TaNbN2 (Cmc21)

The starting structure is that of TaN (P-6m2), with 1/2 of the Ta replaced by Nb in one ordered arrangement.

We optimised the atoms and lattice with plane-wave r2SCAN in our DFT code, keeping the symmetry. For comparison we relaxed it with PBEsol (our DFT code) and the machine-learned potential PET-OMat-S.

Computing times, on virtual CPUs of a shared Intel Xeon (Granite Rapids) server
Method | k-points | One run
r2SCAN (our DFT code) | 6×6×5 | 54 s on 1 CPU
r2SCAN (VASP) | 6×6×5 | not given
PBEsol (our DFT code) | 6×6×5 | 29 s on 1 CPU
r2SCAN+SOC (our DFT code) | 6×6×5 | 6.4 min on 1 CPU
HSEsol (our DFT code) | 4×4×3 | 3.1 min on 1 CPU
PET-OMat-S | n/a | under 1 s on 1 CPU
One run is the wall time to compute the 8-atom cell from scratch, at fixed geometry with those k-points, plus any analysis of its bands, orbitals and charges, which differs between methods.

Property | r2SCAN | PBEsol | PET-OMat-S
Formation energy (eV/atom) | −1.336 | −1.334 | −1.175
Volume per atom (Å³) | 10.81 | 10.64 | 11.03
Bulk modulus (GPa) | n/a | 350 | 332
Shear modulus (GPa) | n/a | 243 | 221
Debye temperature from elasticity (K) | n/a | 680 | 654
Highest TO phonon at Γ (cm⁻¹) | n/a | 584 | 587

It has no band gap in r2SCAN.

At 0 K, PBEsol finds no imaginary vibration at the zone centre.

The crystal is orthorhombic (Cmc21). Its primitive cell in POSCAR format:
TaNbN2
1.0
2.8808 2.9443 0
2.8808 -2.9443 0
0 0 -5.1002
N Nb Ta
4 2 2
Direct
0.6235 0.8735 0.3333
0.3765 0.1265 0.8333
0.1265 0.3765 0.3333
0.8735 0.6235 0.8333
0.8751 0.1249 0.0006
0.1249 0.8751 0.5006
0.625 0.375 0.4995
0.375 0.625 0.9995

Ta has 6 N at 2.22 to 2.23 Å; Nb has 6 N at 2.22 to 2.23 Å.